Relaxed structures: VCoPtPd

In VCoPtPd, one Co atom in 8 was replaced by Fe, Rh or Ir. All runs used one cell of 32 atoms, in which the atoms and the lattice relaxed.

VCoPtPd (I-4m2), spin-polarized, relaxed in r2SCAN+rVV10 (doubtful):
{"group": "I-4m2", "cell": {"a": 3.786, "c": 7.565}, "sites": [["Co", "2d", 0, 0.5, 0.75], ["Pd", "2b", 0, 0, 0.5], ["Pt", "2c", 0, 0.5, 0.25], ["V", "2a", 0, 0, 0]]}

Fe substituting for Co in VCoPtPd (I-4m2), 1 in 8, spin-polarized, relaxed in r2SCAN (doubtful):
{"group": "P-4m2", "cell": {"a": 7.608, "c": 7.612}, "sites": [["Co", "1a", 0, 0, 0], ["Co", "2g", 0, 0.5, 0.0008], ["Co", "4i", 0.2497, 0.2497, 0.5], ["Fe", "1b", 0.5, 0.5, 0], ["Pd", "4j", 0, 0.2492, 0.2494], ["Pd", "4k", 0.2496, 0.5, 0.7493], ["Pt", "1c", 0.5, 0.5, 0.5], ["Pt", "1d", 0, 0, 0.5], ["Pt", "2g", 0, 0.5, 0.5009], ["Pt", "4h", 0.2508, 0.2508, 0], ["V", "4j", 0, 0.2501, 0.7505], ["V", "4k", 0.2479, 0.5, 0.2532]]}

Fe substituting for Co in VCoPtPd (I-4m2), 1 in 8, spin-polarized, relaxed in PBEsol (doubtful):
{"group": "P-4m2", "cell": {"a": 7.487, "c": 7.506}, "sites": [["Co", "1a", 0, 0, 0], ["Co", "2g", 0, 0.5, 0], ["Co", "4i", 0.25, 0.25, 0.5], ["Fe", "1b", 0.5, 0.5, 0], ["Pd", "4j", 0, 0.2492, 0.2496], ["Pd", "4k", 0.2506, 0.5, 0.7497], ["Pt", "1c", 0.5, 0.5, 0.5], ["Pt", "1d", 0, 0, 0.5], ["Pt", "2g", 0, 0.5, 0.5002], ["Pt", "4h", 0.2507, 0.2507, 0], ["V", "4j", 0, 0.2506, 0.7508], ["V", "4k", 0.2465, 0.5, 0.2542]]}

Rh substituting for Co in VCoPtPd (I-4m2), 1 in 8, spin-polarized, relaxed in r2SCAN (doubtful):
{"group": "P-4m2", "cell": {"a": 7.632, "c": 7.576}, "sites": [["Co", "1a", 0, 0, 0], ["Co", "2g", 0, 0.5, 0.0015], ["Co", "4i", 0.2499, 0.2499, 0.5], ["Pd", "4j", 0, 0.25, 0.2503], ["Pd", "4k", 0.2439, 0.5, 0.7482], ["Pt", "1c", 0.5, 0.5, 0.5], ["Pt", "1d", 0, 0, 0.5], ["Pt", "2g", 0, 0.5, 0.4972], ["Pt", "4h", 0.2474, 0.2474, 0], ["Rh", "1b", 0.5, 0.5, 0], ["V", "4j", 0, 0.2485, 0.7496], ["V", "4k", 0.2534, 0.5, 0.2482]]}

Rh substituting for Co in VCoPtPd (I-4m2), 1 in 8, spin-polarized, relaxed in PBEsol (doubtful):
{"group": "P-4m2", "cell": {"a": 7.509, "c": 7.496}, "sites": [["Co", "1a", 0, 0, 0], ["Co", "2g", 0, 0.5, 0.0028], ["Co", "4i", 0.2501, 0.2501, 0.5], ["Pd", "4j", 0, 0.2502, 0.2512], ["Pd", "4k", 0.245, 0.5, 0.7485], ["Pt", "1c", 0.5, 0.5, 0.5], ["Pt", "1d", 0, 0, 0.5], ["Pt", "2g", 0, 0.5, 0.4986], ["Pt", "4h", 0.2462, 0.2462, 0], ["Rh", "1b", 0.5, 0.5, 0], ["V", "4j", 0, 0.2492, 0.7483], ["V", "4k", 0.2501, 0.5, 0.2499]]}

Ir substituting for Co in VCoPtPd (I-4m2), 1 in 8, spin-polarized, relaxed in r2SCAN (doubtful):
{"group": "P-4m2", "cell": {"a": 7.638, "c": 7.575}, "sites": [["Co", "1a", 0, 0, 0], ["Co", "2g", 0, 0.5, 0.0022], ["Co", "4i", 0.2498, 0.2498, 0.5], ["Ir", "1b", 0.5, 0.5, 0], ["Pd", "4j", 0, 0.2504, 0.2503], ["Pd", "4k", 0.2432, 0.5, 0.7482], ["Pt", "1c", 0.5, 0.5, 0.5], ["Pt", "1d", 0, 0, 0.5], ["Pt", "2g", 0, 0.5, 0.4977], ["Pt", "4h", 0.2471, 0.2471, 0], ["V", "4j", 0, 0.2479, 0.7487], ["V", "4k", 0.2545, 0.5, 0.247]]}

Ir substituting for Co in VCoPtPd (I-4m2), 1 in 8, spin-polarized, relaxed in PBEsol (doubtful):
{"group": "P-4m2", "cell": {"a": 7.515, "c": 7.496}, "sites": [["Co", "1a", 0, 0, 0], ["Co", "2g", 0, 0.5, 0.0043], ["Co", "4i", 0.2501, 0.2501, 0.5], ["Ir", "1b", 0.5, 0.5, 0], ["Pd", "4j", 0, 0.2504, 0.2513], ["Pd", "4k", 0.2441, 0.5, 0.7483], ["Pt", "1c", 0.5, 0.5, 0.5], ["Pt", "1d", 0, 0, 0.5], ["Pt", "2g", 0, 0.5, 0.4992], ["Pt", "4h", 0.2457, 0.2457, 0], ["V", "4j", 0, 0.2486, 0.7475], ["V", "4k", 0.2506, 0.5, 0.2486]]}

Ir substituting for Co in VCoPtPd (I-4m2), 1 in 8, spin-polarized, relaxed in r2SCAN+rVV10 (doubtful):
{"group": "P-4m2", "cell": {"a": 7.605, "c": 7.546}, "sites": [["Co", "1a", 0, 0, 0], ["Co", "2g", 0, 0.5, 0.0023], ["Co", "4i", 0.2499, 0.2499, 0.5], ["Ir", "1b", 0.5, 0.5, 0], ["Pd", "4j", 0, 0.2504, 0.2504], ["Pd", "4k", 0.2433, 0.5, 0.7482], ["Pt", "1c", 0.5, 0.5, 0.5], ["Pt", "1d", 0, 0, 0.5], ["Pt", "2g", 0, 0.5, 0.4978], ["Pt", "4h", 0.2469, 0.2469, 0], ["V", "4j", 0, 0.248, 0.7488], ["V", "4k", 0.2541, 0.5, 0.2474]]}
